Relaxed structures: RuCo2

In RuCo2, every Co atom was replaced by Ni or Ir. Each began in the structure of RuCo2, and the atoms and the lattice relaxed within its symmetry.

RuCo2 (Amm2), spin-polarized, relaxed in LDA (VASP):
{"group": "Amm2", "cell": {"a": 3.967, "b": 2.544, "c": 13.06}, "sites": [["Co", "2a", 0, 0, 0.1102], ["Co", "2a", 0, 0, 0.441], ["Co", "2a", 0, 0, 0.7818], ["Co", "2b", 0.5, 0, 0.889], ["Ru", "2b", 0.5, 0, 0.2253], ["Ru", "2b", 0.5, 0, 0.5526]]}

RuNi2 (Amm2), relaxed in LDA (VASP):
{"group": "Amm2", "cell": {"a": 4.024, "b": 2.556, "c": 13.08}, "sites": [["Ni", "2a", 0, 0, 0.2186], ["Ni", "2a", 0, 0, 0.5574], ["Ni", "2a", 0, 0, 0.8903], ["Ni", "2b", 0.5, 0, 0.1112], ["Ru", "2b", 0.5, 0, 0.446], ["Ru", "2b", 0.5, 0, 0.7765]]}

RuNi2 (Amm2), relaxed in MS2 (VASP):
{"group": "Amm2", "cell": {"a": 4.051, "b": 2.576, "c": 13.184}, "sites": [["Ni", "2a", 0, 0, 0.1102], ["Ni", "2a", 0, 0, 0.4425], ["Ni", "2a", 0, 0, 0.7816], ["Ni", "2b", 0.5, 0, 0.8883], ["Ru", "2b", 0.5, 0, 0.2239], ["Ru", "2b", 0.5, 0, 0.5536]]}

RuIr2 (Amm2), relaxed in LDA (VASP):
{"group": "Amm2", "cell": {"a": 4.325, "b": 2.707, "c": 14.065}, "sites": [["Ir", "2a", 0, 0, 0.1111], ["Ir", "2a", 0, 0, 0.4452], ["Ir", "2a", 0, 0, 0.777], ["Ir", "2b", 0.5, 0, 0.8888], ["Ru", "2b", 0.5, 0, 0.2204], ["Ru", "2b", 0.5, 0, 0.5575]]}

RuIr2 (Amm2), relaxed in MS2 (VASP):
{"group": "Amm2", "cell": {"a": 4.336, "b": 2.711, "c": 14.091}, "sites": [["Ir", "2a", 0, 0, 0.1112], ["Ir", "2a", 0, 0, 0.4448], ["Ir", "2a", 0, 0, 0.7773], ["Ir", "2b", 0.5, 0, 0.8889], ["Ru", "2b", 0.5, 0, 0.2209], ["Ru", "2b", 0.5, 0, 0.557]]}

RuIr2 (Amm2), held on the lattice of RuCo2, relaxed in LDA (VASP):
{"group": "Amm2", "cell": {"a": 3.967, "b": 2.544, "c": 13.059}, "sites": [["Ir", "2a", 0, 0, 0.1108], ["Ir", "2a", 0, 0, 0.4452], ["Ir", "2a", 0, 0, 0.7765], ["Ir", "2b", 0.5, 0, 0.889], ["Ru", "2b", 0.5, 0, 0.221], ["Ru", "2b", 0.5, 0, 0.5575]]}

RuIr2 (Amm2), held on the lattice of RuCo2, relaxed in MS2 (VASP) (doubtful: it relaxed to a cell whose proportions differ from the given one's by over 8%):
{"group": "Amm2", "cell": {"a": 4.06, "b": 2.725, "c": 12.925}, "sites": [["Ir", "2a", 0, 0, 0.1096], ["Ir", "2a", 0, 0, 0.4435], ["Ir", "2a", 0, 0, 0.7756], ["Ir", "2b", 0.5, 0, 0.8904], ["Ru", "2b", 0.5, 0, 0.2226], ["Ru", "2b", 0.5, 0, 0.5583]]}
